Relaxed structures: InB4N5

Hydrostatic pressure was applied to InB4N5. The atoms and the lattice relaxed at each pressure.

InB4N5 (Imm2), relaxed in SCAN+rVV10 (VASP):
{"group": "Imm2", "cell": {"a": 2.699, "b": 14.003, "c": 3.869}, "sites": [["B", "4d", 0, 0.2073, 0.0179], ["B", "4d", 0, 0.3878, 0.9945], ["In", "2a", 0, 0, 0.0115], ["N", "2b", 0, 0.5, 0.1118], ["N", "4d", 0, 0.1262, 0.2797], ["N", "4d", 0, 0.3004, 0.2713]]}

InB4N5 (Imm2), at 1.5 GPa, relaxed in r2SCAN (VASP):
{"group": "Imm2", "cell": {"a": 2.702, "b": 14.025, "c": 3.869}, "sites": [["B", "4d", 0, 0.2073, 0.0177], ["B", "4d", 0, 0.3876, 0.9945], ["In", "2a", 0, 0, 0.0123], ["N", "2b", 0, 0.5, 0.1121], ["N", "4d", 0, 0.1262, 0.2795], ["N", "4d", 0, 0.3003, 0.2711]]}

InB4N5 (Imm2), at 1.5 GPa, relaxed in PBEsol (VASP):
{"group": "Imm2", "cell": {"a": 2.693, "b": 13.966, "c": 3.865}, "sites": [["B", "4d", 0, 0.2076, 0.0166], ["B", "4d", 0, 0.388, 0.9951], ["In", "2a", 0, 0, 0.012], ["N", "2b", 0, 0.5, 0.1113], ["N", "4d", 0, 0.1263, 0.2802], ["N", "4d", 0, 0.3004, 0.2715]]}

InB4N5 (Imm2), at 1.5 GPa, relaxed in SCAN+rVV10 (VASP):
{"group": "Imm2", "cell": {"a": 2.694, "b": 13.984, "c": 3.863}, "sites": [["B", "4d", 0, 0.2073, 0.0178], ["B", "4d", 0, 0.3878, 0.9945], ["In", "2a", 0, 0, 0.0117], ["N", "2b", 0, 0.5, 0.1114], ["N", "4d", 0, 0.1262, 0.2798], ["N", "4d", 0, 0.3004, 0.2714]]}

InB4N5 (Imm2), at 3 GPa, relaxed in r2SCAN (VASP):
{"group": "Imm2", "cell": {"a": 2.698, "b": 14.005, "c": 3.862}, "sites": [["B", "4d", 0, 0.2074, 0.0176], ["B", "4d", 0, 0.3876, 0.9946], ["In", "2a", 0, 0, 0.0125], ["N", "2b", 0, 0.5, 0.1117], ["N", "4d", 0, 0.1263, 0.2796], ["N", "4d", 0, 0.3004, 0.2711]]}

InB4N5 (Imm2), at 3 GPa, relaxed in PBEsol (VASP):
{"group": "Imm2", "cell": {"a": 2.688, "b": 13.947, "c": 3.859}, "sites": [["B", "4d", 0, 0.2076, 0.0165], ["B", "4d", 0, 0.388, 0.9952], ["In", "2a", 0, 0, 0.0122], ["N", "2b", 0, 0.5, 0.1109], ["N", "4d", 0, 0.1263, 0.2802], ["N", "4d", 0, 0.3004, 0.2715]]}

InB4N5 (Imm2), at 3 GPa, relaxed in SCAN+rVV10 (VASP):
{"group": "Imm2", "cell": {"a": 2.689, "b": 13.965, "c": 3.856}, "sites": [["B", "4d", 0, 0.2074, 0.9824], ["B", "4d", 0, 0.3878, 0.0054], ["In", "2a", 0, 0, 0.9881], ["N", "2b", 0, 0.5, 0.8889], ["N", "4d", 0, 0.1263, 0.7202], ["N", "4d", 0, 0.3004, 0.7286]]}

InB4N5 (Imm2), at 4.5 GPa, relaxed in r2SCAN (VASP):
{"group": "Imm2", "cell": {"a": 2.693, "b": 13.987, "c": 3.856}, "sites": [["B", "4d", 0, 0.2074, 0.0175], ["B", "4d", 0, 0.3876, 0.9946], ["In", "2a", 0, 0, 0.0127], ["N", "2b", 0, 0.5, 0.1114], ["N", "4d", 0, 0.1263, 0.2796], ["N", "4d", 0, 0.3004, 0.2712]]}

InB4N5 (Imm2), at 4.5 GPa, relaxed in PBEsol (VASP):
{"group": "Imm2", "cell": {"a": 2.683, "b": 13.928, "c": 3.852}, "sites": [["B", "4d", 0, 0.2076, 0.9837], ["B", "4d", 0, 0.388, 0.0047], ["In", "2a", 0, 0, 0.9876], ["N", "2b", 0, 0.5, 0.8894], ["N", "4d", 0, 0.1264, 0.7197], ["N", "4d", 0, 0.3004, 0.7284]]}

InB4N5 (Imm2), at 4.5 GPa, relaxed in SCAN+rVV10 (VASP):
{"group": "Imm2", "cell": {"a": 2.685, "b": 13.946, "c": 3.85}, "sites": [["B", "4d", 0, 0.2074, 0.0175], ["B", "4d", 0, 0.3878, 0.9946], ["In", "2a", 0, 0, 0.0121], ["N", "2b", 0, 0.5, 0.1108], ["N", "4d", 0, 0.1263, 0.2799], ["N", "4d", 0, 0.3004, 0.2715]]}
